Relaxed structures: V2CuAl

In V2CuAl, every Al atom was replaced by Si or Ga. Each began in the structure of V2CuAl, and the atoms and the lattice relaxed within its symmetry.

V2CuAl (P4/mmm), relaxed in AM05 (Quantum ESPRESSO):
{"group": "P4/mmm", "cell": {"a": 3.522, "c": 4.132}, "sites": [["Al", "1c", 0.5, 0.5, 0], ["Cu", "1a", 0, 0, 0], ["V", "2e", 0, 0.5, 0.5]]}

V2CuAl (P4/mmm), relaxed in revTPSS (VASP):
{"group": "P4/mmm", "cell": {"a": 3.537, "c": 4.132}, "sites": [["Al", "1c", 0.5, 0.5, 0], ["Cu", "1a", 0, 0, 0], ["V", "2e", 0, 0.5, 0.5]]}

V2CuAl (P4/mmm), relaxed in rMS-RPBEl (VASP):
{"group": "P4/mmm", "cell": {"a": 3.565, "c": 4.169}, "sites": [["Al", "1c", 0.5, 0.5, 0], ["Cu", "1a", 0, 0, 0], ["V", "2e", 0, 0.5, 0.5]]}

V2CuAl (P4/mmm), relaxed in HISS (our DFT code):
{"group": "P4/mmm", "cell": {"a": 3.525, "c": 4.166}, "sites": [["Al", "1c", 0.5, 0.5, 0], ["Cu", "1a", 0, 0, 0], ["V", "2e", 0, 0.5, 0.5]]}

V2CuAl (P4/mmm), relaxed in LDA (SIESTA):
{"group": "P4/mmm", "cell": {"a": 3.482, "c": 4.128}, "sites": [["Al", "1c", 0.5, 0.5, 0], ["Cu", "1a", 0, 0, 0], ["V", "2e", 0, 0.5, 0.5]]}

V2CuSi (P4/mmm), relaxed in PBEsol (our DFT code):
{"group": "P4/mmm", "cell": {"a": 3.532, "c": 3.921}, "sites": [["Cu", "1a", 0, 0, 0], ["Si", "1c", 0.5, 0.5, 0], ["V", "2e", 0, 0.5, 0.5]]}

V2CuSi (P4/mmm), relaxed in AM05 (Quantum ESPRESSO):
{"group": "P4/mmm", "cell": {"a": 3.526, "c": 3.912}, "sites": [["Cu", "1a", 0, 0, 0], ["Si", "1c", 0.5, 0.5, 0], ["V", "2e", 0, 0.5, 0.5]]}

V2CuSi (P4/mmm), relaxed in revTPSS (VASP):
{"group": "P4/mmm", "cell": {"a": 3.541, "c": 3.915}, "sites": [["Cu", "1a", 0, 0, 0], ["Si", "1c", 0.5, 0.5, 0], ["V", "2e", 0, 0.5, 0.5]]}

V2CuSi (P4/mmm), relaxed in rMS-RPBEl (VASP):
{"group": "P4/mmm", "cell": {"a": 3.568, "c": 3.941}, "sites": [["Cu", "1a", 0, 0, 0], ["Si", "1c", 0.5, 0.5, 0], ["V", "2e", 0, 0.5, 0.5]]}

V2CuSi (P4/mmm), relaxed in HSE06 (our DFT code):
{"group": "P4/mmm", "cell": {"a": 3.542, "c": 3.955}, "sites": [["Cu", "1a", 0, 0, 0], ["Si", "1c", 0.5, 0.5, 0], ["V", "2e", 0, 0.5, 0.5]]}

V2CuSi (P4/mmm), relaxed in HISS (our DFT code):
{"group": "P4/mmm", "cell": {"a": 3.524, "c": 3.958}, "sites": [["Cu", "1a", 0, 0, 0], ["Si", "1c", 0.5, 0.5, 0], ["V", "2e", 0, 0.5, 0.5]]}

V2CuSi (P4/mmm), relaxed in LDA (SIESTA):
{"group": "P4/mmm", "cell": {"a": 3.496, "c": 3.909}, "sites": [["Cu", "1a", 0, 0, 0], ["Si", "1c", 0.5, 0.5, 0], ["V", "2e", 0, 0.5, 0.5]]}

V2CuGa (P4/mmm), relaxed in PBEsol (our DFT code):
{"group": "P4/mmm", "cell": {"a": 3.555, "c": 4.027}, "sites": [["Cu", "1a", 0, 0, 0], ["Ga", "1c", 0.5, 0.5, 0], ["V", "2e", 0, 0.5, 0.5]]}

V2CuGa (P4/mmm), relaxed in AM05 (Quantum ESPRESSO):
{"group": "P4/mmm", "cell": {"a": 3.549, "c": 4.016}, "sites": [["Cu", "1a", 0, 0, 0], ["Ga", "1c", 0.5, 0.5, 0], ["V", "2e", 0, 0.5, 0.5]]}

V2CuGa (P4/mmm), relaxed in revTPSS (VASP):
{"group": "P4/mmm", "cell": {"a": 3.565, "c": 4.011}, "sites": [["Cu", "1a", 0, 0, 0], ["Ga", "1c", 0.5, 0.5, 0], ["V", "2e", 0, 0.5, 0.5]]}

V2CuGa (P4/mmm), relaxed in rMS-RPBEl (VASP):
{"group": "P4/mmm", "cell": {"a": 3.606, "c": 4.025}, "sites": [["Cu", "1a", 0, 0, 0], ["Ga", "1c", 0.5, 0.5, 0], ["V", "2e", 0, 0.5, 0.5]]}

V2CuGa (P4/mmm), relaxed in HSE06 (our DFT code):
{"group": "P4/mmm", "cell": {"a": 3.565, "c": 4.075}, "sites": [["Cu", "1a", 0, 0, 0], ["Ga", "1c", 0.5, 0.5, 0], ["V", "2e", 0, 0.5, 0.5]]}

V2CuGa (P4/mmm), relaxed in HISS (our DFT code):
{"group": "P4/mmm", "cell": {"a": 3.576, "c": 4.016}, "sites": [["Cu", "1a", 0, 0, 0], ["Ga", "1c", 0.5, 0.5, 0], ["V", "2e", 0, 0.5, 0.5]]}

V2CuGa (P4/mmm), relaxed in LDA (SIESTA):
{"group": "P4/mmm", "cell": {"a": 3.514, "c": 4.011}, "sites": [["Cu", "1a", 0, 0, 0], ["Ga", "1c", 0.5, 0.5, 0], ["V", "2e", 0, 0.5, 0.5]]}

V2CuSi (P4/mmm), held on the lattice of V2CuAl, relaxed in r2SCAN (our DFT code):
{"group": "P4/mmm", "cell": {"a": 3.547, "c": 4.157}, "sites": [["Cu", "1a", 0, 0, 0], ["Si", "1c", 0.5, 0.5, 0], ["V", "2e", 0, 0.5, 0.5]]}

V2CuSi (P4/mmm), held on the lattice of V2CuAl, relaxed in PBEsol (our DFT code):
{"group": "P4/mmm", "cell": {"a": 3.525, "c": 4.144}, "sites": [["Cu", "1a", 0, 0, 0], ["Si", "1c", 0.5, 0.5, 0], ["V", "2e", 0, 0.5, 0.5]]}

V2CuSi (P4/mmm), held on the lattice of V2CuAl, relaxed in AM05 (Quantum ESPRESSO):
{"group": "P4/mmm", "cell": {"a": 3.522, "c": 4.132}, "sites": [["Cu", "1a", 0, 0, 0], ["Si", "1c", 0.5, 0.5, 0], ["V", "2e", 0, 0.5, 0.5]]}

V2CuSi (P4/mmm), held on the lattice of V2CuAl, relaxed in revTPSS (VASP):
{"group": "P4/mmm", "cell": {"a": 3.538, "c": 4.133}, "sites": [["Cu", "1a", 0, 0, 0], ["Si", "1c", 0.5, 0.5, 0], ["V", "2e", 0, 0.5, 0.5]]}

V2CuSi (P4/mmm), held on the lattice of V2CuAl, relaxed in rMS-RPBEl (VASP):
{"group": "P4/mmm", "cell": {"a": 3.565, "c": 4.17}, "sites": [["Cu", "1a", 0, 0, 0], ["Si", "1c", 0.5, 0.5, 0], ["V", "2e", 0, 0.5, 0.5]]}

V2CuSi (P4/mmm), held on the lattice of V2CuAl, relaxed in HSE06 (our DFT code):
{"group": "P4/mmm", "cell": {"a": 3.534, "c": 4.178}, "sites": [["Cu", "1a", 0, 0, 0], ["Si", "1c", 0.5, 0.5, 0], ["V", "2e", 0, 0.5, 0.5]]}

V2CuSi (P4/mmm), held on the lattice of V2CuAl, relaxed in HISS (our DFT code):
{"group": "P4/mmm", "cell": {"a": 3.53, "c": 4.154}, "sites": [["Cu", "1a", 0, 0, 0], ["Si", "1c", 0.5, 0.5, 0], ["V", "2e", 0, 0.5, 0.5]]}

V2CuSi (P4/mmm), held on the lattice of V2CuAl, relaxed in LDA (SIESTA):
{"group": "P4/mmm", "cell": {"a": 3.482, "c": 4.128}, "sites": [["Cu", "1a", 0, 0, 0], ["Si", "1c", 0.5, 0.5, 0], ["V", "2e", 0, 0.5, 0.5]]}
